Relaxed structures: WMoSTe3

In WMoSTe3, one Mo atom in 4 was replaced by Nb or Ta. All runs used one cell of 24 atoms, in which the atoms and the lattice relaxed.

Nb substituting for Mo in WMoSTe3 (P3m1), 1 in 4, spin-polarized, relaxed in rev-vdW-DF2 (VASP):
{"group": "P3m1", "cell": {"a": 6.931, "c": 13.538}, "sites": [["Mo", "3d", 0.0018, 0.5009, 0.2699], ["Nb", "1a", 0, 0, 0.2725], ["S", "1c", "2/3", "1/3", 0.3733], ["S", "3d", 0.1698, 0.3395, 0.376], ["Te", "1a", 0, 0, 0.6045], ["Te", "1a", 0, 0, 0.8779], ["Te", "1c", "2/3", "1/3", 0.1322], ["Te", "3d", 0, 0.5, 0.6042], ["Te", "3d", 0.1682, 0.3363, 0.13], ["Te", "3d", 0.5001, 0.0002, 0.8781], ["W", "1c", "2/3", "1/3", 0.7411], ["W", "3d", 0.1669, 0.3337, 0.7412]]}

Ta substituting for Mo in WMoSTe3 (P3m1), 1 in 4, spin-polarized, relaxed in rev-vdW-DF2 (VASP):
{"group": "P3m1", "cell": {"a": 6.931, "c": 13.548}, "sites": [["Mo", "3d", 0.0007, 0.5003, 0.2696], ["S", "1c", "2/3", "1/3", 0.3732], ["S", "3d", 0.169, 0.3379, 0.3757], ["Ta", "1a", 0, 0, 0.2731], ["Te", "1a", 0, 0, 0.6048], ["Te", "1a", 0, 0, 0.8779], ["Te", "1c", "2/3", "1/3", 0.1318], ["Te", "3d", 0.1681, 0.3363, 0.1302], ["Te", "3d", 0.5, 0, 0.6044], ["Te", "3d", 0.5001, 0.0002, 0.8781], ["W", "1c", "2/3", "1/3", 0.7412], ["W", "3d", 0.1669, 0.3338, 0.7414]]}
